Monoclinic Mg4TaVAs6 from first principles

This crystal was derived from Mg2PN3 (Cmc21) by replacing N by As, then replacing 50% of the P by V in an ordered pattern, then replacing P by Ta.

Method
Structure relaxed by r2SCAN in our DFT code. Also run on that structure: the hybrid HSE06 (VASP). Relaxed separately: PBEsol (our DFT code).

Computing times, on virtual CPUs of a shared AMD EPYC server
Method | k-points | One run
r2SCAN (our DFT code) | 5×5×4 | 3.3 min on 1 CPU
r2SCAN (VASP) | 5×5×4 | not given
PBEsol (our DFT code) | 5×5×4 | 1.9 min on 1 CPU
OFR2 (VASP) | 5×5×4 | not given
mBJ (VASP) | 5×5×4 | not given
revM11 (VASP) | 3×3×2 | not given
HSE06 (VASP) | 3×3×2 | not given
One run is the wall time to compute the 12-atom cell from scratch, at fixed geometry with those k-points, plus any analysis of its bands, orbitals and charges, which differs between methods.

Structure
Monoclinic, Cm (No. 8), with a = 7.321 Å, b = 12.442 Å, c = 6.773 Å, β = 90.1°
As 2a (0.657, 0, 0.866), 2a (0.354, 0, 0.385), 4b (0.320, 0.3482, 0.422), 4b (0.174, 0.1582, 0.919)
Mg 4b (0.333, 0.3361, 0.032), 4b (0.165, 0.1659, 0.531)
V 2a (0.661, 0, 0.513)
Ta 2a (0.345, 0, 0.016)

Mg has 4 As at 2.61 to 2.67 Å; Ta has 4 As at 2.42 to 2.50 Å; V has 4 As at 2.30 to 2.41 Å.

Stability
At 0 K, r2SCAN finds no imaginary vibration at the zone centre.

Properties
Band gap (eV): r2SCAN gives 0.53, HSE06 gives 0.90, PBEsol gives 0.30
Formation energy (eV/atom): r2SCAN gives −0.392, PBEsol gives −0.176
Volume per atom (Å³): r2SCAN gives 25.71, PBEsol gives 25.37
Bulk modulus (GPa): PBEsol gives 49
Harmonic-mean electron mass (m_e): r2SCAN gives 0.812, PBEsol gives 0.836
Harmonic-mean hole mass (m_e): r2SCAN gives 0.59, PBEsol gives 0.50

In r2SCAN the gap is indirect; the valence edge is mainly As p; the conduction edge is mainly V d and Ta d. revM11 typically makes a semiconductor's gap 4.3 eV too wide. The hybrid revM11 in the program VASP disagrees on the band gap, giving 5.17 eV. Local-orbital PBEsol in the program CP2K has no result, as it failed a test of convergence.